Relaxed structures: Co2Ag2Cu3

In Co2Ag2Cu3, every Cu atom was replaced by Ru, Rh or Ir. Each began in the structure of Co2Ag2Cu3, and the atoms and the lattice relaxed within its symmetry.

Co2Ag2Cu3 (Cm), spin-polarized, relaxed in HSEsol (doubtful):
{"group": "Cm", "cell": {"a": 8.765, "b": 2.661, "c": 8.006, "beta": 94.78}, "sites": [["Ag", "2a", 0.1433, 0, 0.5629], ["Ag", "2a", 0.2095, 0.5, 0.8715], ["Co", "2a", 0.0753, 0.5, 0.2717], ["Co", "2a", 0.3636, 0.5, 0.4168], ["Cu", "2a", 0.2911, 0, 0.1528], ["Cu", "2a", 0.4262, 0, 0.7164], ["Cu", "2a", 0.4911, 0.5, 0.008]]}

Co2Ag2Cu3 (Cm), spin-polarized, relaxed in HSE06 (doubtful):
{"group": "Cm", "cell": {"a": 8.804, "b": 2.746, "c": 8.12, "beta": 93.55}, "sites": [["Ag", "2a", 0.1468, 0, 0.5628], ["Ag", "2a", 0.2101, 0.5, 0.8705], ["Co", "2a", 0.0695, 0.5, 0.2725], ["Co", "2a", 0.3688, 0.5, 0.415], ["Cu", "2a", 0.286, 0, 0.1515], ["Cu", "2a", 0.4284, 0, 0.7176], ["Cu", "2a", 0.4904, 0.5, 0.0101]]}

Co2Ag2Ru3 (Cm), spin-polarized, relaxed in HSEsol (doubtful):
{"group": "Cm", "cell": {"a": 9.684, "b": 2.811, "c": 7.229, "beta": 92.86}, "sites": [["Ag", "2a", 0.1605, 0, 0.4537], ["Ag", "2a", 0.202, 0.5, 0.1311], ["Co", "2a", 0.0674, 0.5, 0.7386], ["Co", "2a", 0.3886, 0.5, 0.577], ["Ru", "2a", 0.2795, 0, 0.8205], ["Ru", "2a", 0.4326, 0, 0.2886], ["Ru", "2a", 0.4694, 0.5, 0.9904]]}

Co2Ag2Ru3 (Cm), spin-polarized, relaxed in HSE06 (doubtful):
{"group": "Cm", "cell": {"a": 9.794, "b": 2.846, "c": 7.363, "beta": 92.79}, "sites": [["Ag", "2a", 0.1601, 0, 0.4542], ["Ag", "2a", 0.2023, 0.5, 0.1307], ["Co", "2a", 0.0683, 0.5, 0.7393], ["Co", "2a", 0.3883, 0.5, 0.5768], ["Ru", "2a", 0.2791, 0, 0.8209], ["Ru", "2a", 0.4321, 0, 0.2934], ["Ru", "2a", 0.4698, 0.5, 0.9847]]}

Co2Ag2Ir3 (Cm), spin-polarized, relaxed in HSEsol (doubtful):
{"group": "Cm", "cell": {"a": 9.797, "b": 2.694, "c": 7.672, "beta": 92.49}, "sites": [["Ag", "2a", 0.1578, 0, 0.4595], ["Ag", "2a", 0.1984, 0.5, 0.13], ["Co", "2a", 0.0658, 0.5, 0.7534], ["Co", "2a", 0.3914, 0.5, 0.5641], ["Ir", "2a", 0.2924, 0, 0.8038], ["Ir", "2a", 0.4336, 0, 0.2881], ["Ir", "2a", 0.4605, 0.5, 0.0011]]}

Co2Ag2Rh3 (Cm), held on the lattice of Co2Ag2Cu3, spin-polarized, relaxed in PBEsol:
{"group": "Cm", "cell": {"a": 8.596, "b": 2.636, "c": 7.861, "beta": 94.16}, "sites": [["Ag", "2a", 0.1525, 0, 0.5485], ["Ag", "2a", 0.2123, 0.5, 0.8608], ["Co", "2a", 0.0573, 0.5, 0.2755], ["Co", "2a", 0.375, 0.5, 0.4235], ["Rh", "2a", 0.2788, 0, 0.1714], ["Rh", "2a", 0.4326, 0, 0.7069], ["Rh", "2a", 0.4916, 0.5, 0.0135]]}

Co2Ag2Rh3 (Cm), held on the lattice of Co2Ag2Cu3, spin-polarized, relaxed in HSEsol (doubtful):
{"group": "Cm", "cell": {"a": 8.767, "b": 2.661, "c": 8.005, "beta": 94.78}, "sites": [["Ag", "2a", 0.1498, 0, 0.5527], ["Ag", "2a", 0.2123, 0.5, 0.8619], ["Co", "2a", 0.0627, 0.5, 0.2719], ["Co", "2a", 0.3711, 0.5, 0.426], ["Rh", "2a", 0.2819, 0, 0.171], ["Rh", "2a", 0.4321, 0, 0.7064], ["Rh", "2a", 0.4901, 0.5, 0.0101]]}

Co2Ag2Rh3 (Cm), held on the lattice of Co2Ag2Cu3, spin-polarized, relaxed in HSE06 (doubtful):
{"group": "Cm", "cell": {"a": 8.924, "b": 2.701, "c": 8.118, "beta": 94.81}, "sites": [["Ag", "2a", 0.1488, 0, 0.5545], ["Ag", "2a", 0.2119, 0.5, 0.8625], ["Co", "2a", 0.0655, 0.5, 0.271], ["Co", "2a", 0.3697, 0.5, 0.4253], ["Rh", "2a", 0.2835, 0, 0.1686], ["Rh", "2a", 0.4314, 0, 0.708], ["Rh", "2a", 0.4892, 0.5, 0.01]]}
